Relaxed structures: CrNi5Cu2

In CrNi5Cu2, one Cr atom in 4 was replaced by Fe or Co. All runs used one cell of 32 atoms, in which the atoms and the lattice relaxed.

Fe substituting for Cr in CrNi5Cu2 (I4/mmm), 1 in 4, spin-polarized, relaxed in r2SCAN:
{"group": "C2/m", "cell": {"a": 10.018, "b": 10.018, "c": 7.416, "beta": 109.74}, "sites": [["Cr", "2b", 0, 0.5, 0], ["Cr", "4e", 0.25, 0.25, 0], ["Cu", "4i", 0.1254, 0.5, 0.5018], ["Cu", "4i", 0.1256, 0, 0.5026], ["Cu", "8j", 0.1247, 0.25, 0.4988], ["Fe", "2a", 0, 0, 0], ["Ni", "4g", 0, 0.2487, 0], ["Ni", "4i", 0.2485, 0, 0], ["Ni", "8j", 0.0628, 0.1247, 0.7529], ["Ni", "8j", 0.0632, 0.375, 0.7526], ["Ni", "8j", 0.1864, 0.1246, 0.2472], ["Ni", "8j", 0.1868, 0.375, 0.2474]]}

Fe substituting for Cr in CrNi5Cu2 (I4/mmm), 1 in 4, spin-polarized, relaxed in PBEsol (doubtful):
{"group": "C2/m", "cell": {"a": 9.932, "b": 9.93, "c": 7.35, "beta": 109.74}, "sites": [["Cr", "2b", 0, 0.5, 0], ["Cr", "4e", 0.25, 0.25, 0], ["Cu", "4i", 0.1253, 0, 0.5017], ["Cu", "4i", 0.1258, 0.5, 0.5026], ["Cu", "8j", 0.1246, 0.2499, 0.4984], ["Fe", "2a", 0, 0, 0], ["Ni", "4g", 0, 0.2523, 0], ["Ni", "4i", 0.2477, 0.5, 0.0003], ["Ni", "8j", 0.0642, 0.3752, 0.7573], ["Ni", "8j", 0.0646, 0.1254, 0.7568], ["Ni", "8j", 0.1855, 0.3751, 0.243], ["Ni", "8j", 0.1861, 0.1253, 0.2428]]}

Co substituting for Cr in CrNi5Cu2 (I4/mmm), 1 in 4, spin-polarized, relaxed in r2SCAN:
{"group": "C2/m", "cell": {"a": 10.008, "b": 10.008, "c": 7.413, "beta": 109.73}, "sites": [["Co", "2a", 0, 0, 0], ["Cr", "2b", 0, 0.5, 0], ["Cr", "4e", 0.25, 0.25, 0], ["Cu", "4i", 0.1255, 0.5, 0.5019], ["Cu", "4i", 0.1258, 0, 0.5033], ["Cu", "8j", 0.1249, 0.2499, 0.4994], ["Ni", "4g", 0, 0.2472, 0], ["Ni", "4i", 0.2471, 0, 0.9998], ["Ni", "8j", 0.0625, 0.1243, 0.754], ["Ni", "8j", 0.0633, 0.3749, 0.7533], ["Ni", "8j", 0.1857, 0.1242, 0.246], ["Ni", "8j", 0.1865, 0.3748, 0.2468]]}

Co substituting for Cr in CrNi5Cu2 (I4/mmm), 1 in 4, spin-polarized, relaxed in PBEsol (doubtful):
{"group": "C2/m", "cell": {"a": 9.911, "b": 9.911, "c": 7.363, "beta": 109.66}, "sites": [["Co", "2a", 0, 0, 0], ["Cr", "2b", 0, 0.5, 0], ["Cr", "4e", 0.25, 0.25, 0], ["Cu", "4i", 0.1256, 0, 0.5024], ["Cu", "4i", 0.1257, 0.5, 0.5024], ["Cu", "8j", 0.1247, 0.2499, 0.499], ["Ni", "4g", 0, 0.2508, 0], ["Ni", "4i", 0.2491, 0.5, 0.0004], ["Ni", "8j", 0.0641, 0.1251, 0.7569], ["Ni", "8j", 0.0643, 0.3751, 0.7574], ["Ni", "8j", 0.1855, 0.3749, 0.2429], ["Ni", "8j", 0.1857, 0.125, 0.2427]]}
